Computed properties of NiIn2S4 (I-4)

This crystal was derived from MnGa2S4 (I-4) by replacing Ga by In, then replacing Mn by Ni.

The geometry is from PBEsol (GPAW, 600 eV cutoff) under symmetry constraints. Values from the machine-learned potential PET-OMat-S follow a separate relaxation.

Computing times, on virtual CPUs of a shared Intel Xeon server
Method | k-points | One run
PBEsol (GPAW) | 9×9×9 | 4.4 min on 8 CPUs
PET-OMat-S | n/a | under 1 s on 1 CPU
One run is the wall time to compute the 7-atom cell from scratch, at fixed geometry with those k-points, plus any analysis of its bands, orbitals and charges, which differs between methods.

The formation energy's elemental references include the S8 molecule. The density of states is a broadened average over interpolated bands, and can be 20% or more from the value at the Fermi level itself. The spins were started parallel, and another order may lie lower.

The crystal is tetragonal (I-4). Its primitive cell in POSCAR format:
NiIn2S4
1.0
2.6542 -5.5472 2.6542
-2.6542 -5.5472 -2.6542
2.6542 5.5472 -2.6542
S Ni In
4 1 2
Direct
0.8758 0.9203 0.5483
0.0797 0.6279 0.9555
0.6724 0.1242 0.0445
0.3721 0.3276 0.4517
0.75 0.25 0.5
0.25 0.75 0.5
0.5 0.5 0

Property | Method and value
Formation energy (eV/atom) | PBEsol gives −0.414, PET-OMat-S gives −0.398
Spin moment per atom (μB) | PBEsol gives 0.28
Volume per atom (Å³) | PBEsol gives 22.33, PET-OMat-S gives 24.17
Bulk modulus (GPa) | PET-OMat-S gives 33
Density of states at E_F (states/eV per atom) | PBEsol gives 0.63

It has no band gap in PBEsol, and the states at the Fermi level are mainly Ni d and S p.

A sample of this composition has been made, with a cell that fits Fd-3m (quoted by Brik et al., 2014).

At 0 K, PET-OMat-S finds no imaginary vibration in a supercell of 56 atoms.